Relaxed structures: FeCoPt

Films of FeCoPt with (110) faces were cut to different thicknesses. Each has the bulk's composition, and bare surfaces. The in-plane lattice was held at the bulk's, and all atoms relaxed.

The (110) surface of FeCoPt (I4mm), 3.8 Å film, spin-polarized, relaxed in PBEsol:
6
Lattice="3.7888 0 0 -1.8944 5.2015 0 0 0 14.8959" pbc="T T F"
Pt 1.894 3.382 6.497
Fe 0 5.143 6.498
Co 0 1.505 6.702
Co 1.894 1.505 8.194
Pt 0 3.382 8.399
Fe 1.894 5.143 8.398

The (110) surface of FeCoPt (I4mm), 5.7 Å film, spin-polarized, relaxed in PBEsol:
9
Lattice="3.7888 0 0 -1.8944 5.2015 0 0 0 16.7918" pbc="T T F"
Fe 1.894 0.013 6.544
Pt 1.894 3.321 6.468
Co 0 1.485 6.7
Co 1.894 1.561 8.396
Pt 0 3.377 8.396
Fe 1.894 5.108 8.396
Co 0 1.485 10.092
Fe 1.894 0.013 10.248
Pt 1.894 3.321 10.323

The (110) surface of FeCoPt (I4mm), 7.6 Å film, spin-polarized, relaxed in PBEsol:
12
Lattice="3.7888 0 0 -1.8944 5.2015 0 0 0 18.6877" pbc="T T F"
Pt 1.894 3.322 6.494
Fe 1.894 0.002 6.551
Co 0 1.483 6.685
Co 1.894 1.527 8.386
Pt 0 3.358 8.377
Fe 1.894 5.166 8.404
Co 0 1.527 10.302
Pt 1.894 3.358 10.311
Fe 0 5.166 10.284
Co 1.894 1.483 12.003
Fe 0 0.002 12.137
Pt 0 3.322 12.193

The (110) surface of FeCoPt (I4mm), 9.5 Å film, spin-polarized, relaxed in PBEsol:
15
Lattice="3.7888 0 0 -1.8944 5.2015 0 0 0 20.5836" pbc="T T F"
Pt 1.894 3.333 6.496
Fe 0 5.191 6.538
Co 0 1.483 6.694
Co 1.894 1.511 8.351
Pt 0 3.364 8.393
Fe 1.894 5.16 8.426
Fe 1.894 0.026 10.292
Co 0 1.511 10.292
Pt 1.894 3.325 10.292
Co 1.894 1.511 12.233
Pt 0 3.364 12.19
Fe 1.894 5.16 12.157
Co 0 1.483 13.889
Fe 0 5.191 14.046
Pt 1.894 3.333 14.088
